Relaxed structures: ScSi

In ScSi, a fraction x of the Si atoms was replaced by Ge. Every composition used one cell of 8 atoms with 4 of these sites, and the atoms and the lattice relaxed.

Sc2SiGe (Pm), relaxed in HSE06:
{"group": "Pm", "cell": {"a": 4.004, "b": 3.697, "c": 5.379, "beta": 111.85}, "sites": [["Ge", "1b", 0.4153, 0.5, 0.8308], ["Sc", "1a", 0.8607, 0, 0.7214], ["Sc", "1b", 0.138, 0.5, 0.2758], ["Si", "1a", 0.5861, 0, 0.1719]]}
